Relaxed structures: RuCo3Ni2

In RuCo3Ni2, every Ni atom was replaced by Cu or Ag. Each began in the structure of RuCo3Ni2, and the atoms and the lattice relaxed within its symmetry.

RuCo3Ag2 (Pmmm), held on the lattice of RuCo3Ni2, spin-polarized, relaxed in PBEsol (Quantum ESPRESSO):
{"group": "Pmmm", "cell": {"a": 2.479, "b": 3.554, "c": 7.461}, "sites": [["Ag", "2q", 0, 0, 0.3161], ["Co", "1a", 0, 0, 0], ["Co", "2t", 0.5, 0.5, 0.1454], ["Ru", "1h", 0.5, 0.5, 0.5]]}
